TiTaO4 (P21/c)

This crystal was built from TiVO4 (Pc; itself made from VO2 by substitution) by replacing V by Ta.

We optimised the atoms and lattice with plane-wave PBE, keeping the symmetry. We then ran r2SCAN+D3(BJ)-ATM on the result. For comparison we relaxed it with the machine-learned potential SevenNet-l3i5.

Computing times, on virtual CPUs of a shared Intel Xeon (Granite Rapids) server
Method | k-points | One run
PBE | 6×7×6 | 2.2 min on 6 CPUs
r2SCAN+D3(BJ)-ATM | 6×7×6 | 6.2 min on 2 CPUs
HSEsol | 3×4×3 | 2.3 min on 8 CPUs
SevenNet-l3i5 | n/a | under 1 s on 1 CPU
One run is the wall time to compute the 12-atom cell from scratch, at fixed geometry with those k-points, plus any analysis of its bands, orbitals and charges, which differs between methods.

The density of states is a broadened average over interpolated bands, and can be 20% or more from the value at the Fermi level itself. PBE often misses the gap of magnetic compounds like this one. Bulk TiTaO4 was computed with parallel spins. At its relaxed geometry under PBE, the lower of two antiparallel starts ends within 15 meV per magnetic atom, so the true order is left open.

data_TiTaO4
_symmetry_space_group_name_H-M 'P21/c'
_symmetry_Int_Tables_number 14
_cell_length_a 5.646
_cell_length_b 4.772
_cell_length_c 5.658
_cell_angle_alpha 90
_cell_angle_beta 115.28
_cell_angle_gamma 90
loop_
_atom_site_label
_atom_site_fract_x
_atom_site_fract_y
_atom_site_fract_z
O1 0.8448 0.1975 0.1464
O2 0.3531 0.2983 0.1548
Ti1 0 0 0.5
Ta1 0.5 0 0

Property | Method and value
Formation energy (eV/atom) | PBE gives −2.846
Spin moment per atom (μB) | PBE gives 0.16, r2SCAN+D3(BJ)-ATM gives 0.17
Volume per atom (Å³) | PBE gives 11.49, SevenNet-l3i5 gives 11.57
Bulk modulus (GPa) | SevenNet-l3i5 gives 190
Density of states within 0.4 eV of E_F (states/eV per atom) | PBE gives 0.46, r2SCAN+D3(BJ)-ATM gives 0.31

It has no band gap in PBE, and the states at the Fermi level are mainly Ti d and Ta d.

A sample of this composition has been made, with a cell that fits P42/mnm (quoted by Hiroi, 2015).

At 0 K, SevenNet-l3i5 finds no imaginary vibration in a supercell of 24 atoms.